Computed properties of BaCaNb2O6 (Imm2)

This crystal was built from BaCaTi2O6 (Imm2; itself made from BaTiO3 by substitution) by replacing Ti by Nb.

Structure relaxed by PBEsol in the program VASP. Relaxed separately: the machine-learned potential MACE-MPA-0.

Computing times, on virtual CPUs of a shared server
Method | k-points | One run
PBEsol (VASP) | 7×7×7 | 2.8 min on 4 CPUs
MACE-MPA-0 | n/a | under 1 s on 1 CPU
One run is the wall time to compute the 10-atom cell from scratch, at fixed geometry with those k-points, plus any analysis of its bands, orbitals and charges, which differs between methods.

The density of states is a broadened average over interpolated bands, and can be 20% or more from the value at the Fermi level itself.

The crystal is orthorhombic (Imm2). Its primitive cell in extended XYZ format, in Å:
10
Lattice="2.8441 -4.0336 2.8752 -2.8441 4.0336 2.8752 -2.8441 -4.0336 -2.8752" pbc="T T T"
O -1.391 -1.905 -1.349
O -4.297 -1.905 -1.349
O 0 0 2.861
O 1.453 -2.129 1.526
O -1.453 -2.129 1.526
O -2.844 0 0.135
Ca 0 0 5.404
Nb -2.844 -2.006 0.048
Nb 0 -2.027 2.923
Ba 0 -4.034 0.006

Method | Formation energy (eV/atom) | Volume per atom (Å³) | Density of states at E_F (states/eV per atom)
PBEsol | −2.915 | 13.19 | 0.26
MACE-MPA-0 | −2.867 | 13.54 | n/a

It has no band gap in PBEsol, and the states at the Fermi level are mainly Nb d.

At 0 K, MACE-MPA-0 finds it unstable, with imaginary vibration at the zone centre (down to 55i cm⁻¹).